Relaxed structures: Hf2Nb2N3

In Hf2Nb2N3, every Nb atom was replaced by Ti, V or Zr. Each began in the structure of Hf2Nb2N3, and the atoms and the lattice relaxed within its symmetry.

Hf2Nb2N3 (I4/mmm), relaxed in PBEsol:
{"group": "I4/mmm", "cell": {"a": 4.448, "c": 8.717}, "sites": [["Hf", "4e", 0, 0, 0.2454], ["N", "2a", 0, 0, 0], ["N", "4d", 0, 0.5, 0.25], ["Nb", "4c", 0, 0.5, 0]]}

Hf2Ti2N3 (I4/mmm), relaxed in PBEsol:
{"group": "I4/mmm", "cell": {"a": 4.403, "c": 8.612}, "sites": [["Hf", "4e", 0, 0, 0.242], ["N", "2a", 0, 0, 0], ["N", "4d", 0, 0.5, 0.25], ["Ti", "4c", 0, 0.5, 0]]}

Hf2V2N3 (I4/mmm), relaxed in PBEsol:
{"group": "I4/mmm", "cell": {"a": 4.39, "c": 8.133}, "sites": [["Hf", "4e", 0, 0, 0.2548], ["N", "2a", 0, 0, 0], ["N", "4d", 0, 0.5, 0.25], ["V", "4c", 0, 0.5, 0]]}

Hf2Zr2N3 (I4/mmm), relaxed in PBEsol:
{"group": "I4/mmm", "cell": {"a": 4.502, "c": 9.176}, "sites": [["Hf", "4e", 0, 0, 0.2356], ["N", "2a", 0, 0, 0], ["N", "4d", 0, 0.5, 0.25], ["Zr", "4c", 0, 0.5, 0]]}

Hf2Zr2N3 (I4/mmm), held on the lattice of Hf2Nb2N3, relaxed in r2SCAN:
{"group": "I4/mmm", "cell": {"a": 4.476, "c": 8.766}, "sites": [["Hf", "4e", 0, 0, 0.242], ["N", "2a", 0, 0, 0], ["N", "4d", 0, 0.5, 0.25], ["Zr", "4c", 0, 0.5, 0]]}

Hf2Zr2N3 (I4/mmm), held on the lattice of Hf2Nb2N3, relaxed in PBEsol:
{"group": "I4/mmm", "cell": {"a": 4.448, "c": 8.717}, "sites": [["Hf", "4e", 0, 0, 0.2417], ["N", "2a", 0, 0, 0], ["N", "4d", 0, 0.5, 0.25], ["Zr", "4c", 0, 0.5, 0]]}
